Relaxed structures: Y2AlSnSi2

In Y2AlSnSi2, a fraction x of the Sn atoms was replaced by Pb. Every composition used one cell of 12 atoms with 2 of these sites, and the atoms and the lattice relaxed.

Y2AlSnSi2 (P-1), relaxed in PBEsol (VASP):
{"group": "P-1", "cell": {"a": 4.148, "b": 5.45, "c": 5.9, "alpha": 92.04, "beta": 90.06, "gamma": 112.31}, "sites": [["Al", "1a", 0, 0, 0], ["Si", "2i", 0.3956, 0.7911, 0.7737], ["Sn", "1b", 0, 0, 0.5], ["Y", "2i", 0.3042, 0.6091, 0.2505]]}

Y2AlPbSi2 (P-1), relaxed in PBEsol (VASP):
{"group": "P-1", "cell": {"a": 4.174, "b": 5.481, "c": 6.063, "alpha": 93.58, "beta": 90.07, "gamma": 112.34}, "sites": [["Al", "1a", 0, 0, 0], ["Pb", "1b", 0, 0, 0.5], ["Si", "2i", 0.3945, 0.7885, 0.7841], ["Y", "2i", 0.3039, 0.6082, 0.2475]]}
